Relaxed structures: MgTe

Hydrostatic pressure was applied to MgTe. The atoms and the lattice relaxed at each pressure.

MgTe (P63mc), at 1 GPa, relaxed in PBEsol (Quantum ESPRESSO):
{"group": "P6_3mc", "cell": {"a": 4.519, "c": 7.343}, "sites": [["Mg", "2b", "1/3", "2/3", 0.0009], ["Te", "2b", "1/3", "2/3", 0.6241]]}

MgTe (P63mc), at 2 GPa, relaxed in PBEsol (Quantum ESPRESSO):
{"group": "P6_3mc", "cell": {"a": 4.484, "c": 7.284}, "sites": [["Mg", "2b", "1/3", "2/3", 0.0009], ["Te", "2b", "1/3", "2/3", 0.624]]}

MgTe (P63mc), at 3 GPa, relaxed in PBEsol (Quantum ESPRESSO):
{"group": "P6_3mc", "cell": {"a": 4.452, "c": 7.233}, "sites": [["Mg", "2b", "1/3", "2/3", 0.0009], ["Te", "2b", "1/3", "2/3", 0.6241]]}

MgTe (P63mc), at 4 GPa, relaxed in PBEsol (Quantum ESPRESSO):
{"group": "P6_3mc", "cell": {"a": 4.423, "c": 7.182}, "sites": [["Mg", "2b", "1/3", "2/3", 0.001], ["Te", "2b", "1/3", "2/3", 0.624]]}
